Crystal record: HfTi4N5 (I4/m)

The starting structure is that of TiN (Fm-3m), with 1/5 of the Ti replaced by Hf in one ordered arrangement.

We optimised the atoms and lattice with plane-wave PBE in VASP, keeping the symmetry. For comparison we relaxed it with the machine-learned potential PET-OMat-S.

Computing times, on virtual CPUs of a shared server
Method | k-points | One run
PBE (VASP) | 9×9×9 | 3.6 min on 2 CPUs
PET-OMat-S | n/a | under 1 s on 1 CPU
One run is the wall time to compute the 10-atom cell from scratch, at fixed geometry with those k-points, plus any analysis of its bands, orbitals and charges, which differs between methods.

The density of states is a broadened average over interpolated bands, and can be 20% or more from the value at the Fermi level itself. The k-mesh alone can make changes of about 3% in the density of states, so its trend here is hardly resolved.

The crystal is tetragonal (I4/m). Its primitive cell in fractional coordinates:
a, b, c = 5.289, 5.289, 5.289 Å; α, β, γ = 99.64°, 99.64°, 131.69°
N 0.5 0.5 0
N 0.8988 0.6959 0.5947
N 0.3041 0.8988 0.2029
N 0.6959 0.1012 0.7971
N 0.1012 0.3041 0.4053
Ti 0.5966 0.8033 0.3999
Ti 0.4034 0.1967 0.6001
Ti 0.8033 0.4034 0.2067
Ti 0.1967 0.5966 0.7933
Hf 0 0 0

At 0 K, PET-OMat-S finds no imaginary vibration in a supercell of 80 atoms.

Property | PBE | PET-OMat-S
Formation energy (eV/atom) | −1.726 | −1.778
Volume per atom (Å³) | 10.08 | 10.10
Bulk modulus (GPa) | n/a | 264
Density of states at E_F (states/eV per atom) | 0.43 | n/a

It has no band gap in PBE, and the states at the Fermi level are mainly Ti d. The tight-binding model GFN1-xTB disagrees on the volume per atom, giving 9.30 Å³.